CsAc2F7 (Cmmm)

The starting structure is a calculated one, made by putting other elements into a structure from the Materials Project or the Crystallography Open Database and relaxing it with the learned potential PET-OMat.

Method
Structure relaxed by HSE06 in a DFT program. Also run on that structure: r2SCAN+SOC and the hybrid HISS+SOC. Relaxed separately: r2SCAN.

Computing times, on virtual CPUs of a shared AMD EPYC server
Method | k-points | One run
HSE06 | 4×4×5 | 54 s on 4 CPUs
r2SCAN | 4×4×5 | 64 s on 1 CPU
r2SCAN+SOC | 4×4×5 | 57 s on 2 CPUs
HISS+SOC | 2×2×3 | 3.8 min on 4 CPUs
One run is the wall time to compute the 10-atom cell from scratch, at fixed geometry with those k-points, plus any analysis of its bands, orbitals and charges, which differs between methods.

HISS is a doubly range-separated hybrid on PBE, with exact exchange only at middle range.

Structure
{"space_group": "Cmmm (No. 65)", "abc_angstrom": [7.812, 12.54, 4.822], "angles": [90, 90, 90], "sites": [["F", "2c", 0, 0.5, 0.5], ["F", "4i", 0, 0.2862, 0], ["F", "8q", 0.1896, 0.1472, 0.5], ["Cs", "2a", 0, 0, 0], ["Ac", "4j", 0, 0.3068, 0.5]]}

Ac has 7 F at 2.42 to 2.49 Å.

Properties
Property | Method and value
Band gap (eV) | HSE06 gives 7.64, r2SCAN gives 6.44, r2SCAN+SOC gives 6.25, HISS+SOC gives 8.28
Formation energy (eV/atom) | HSE06 gives −4.025, r2SCAN gives −4.136
Volume per atom (Å³) | HSE06 gives 23.62, r2SCAN gives 23.29
Harmonic-mean electron mass (m_e) | r2SCAN gives 0.560

In HSE06 the gap is direct.

Stability
At 0 K, PBEsol in a DFT program finds it unstable against strain.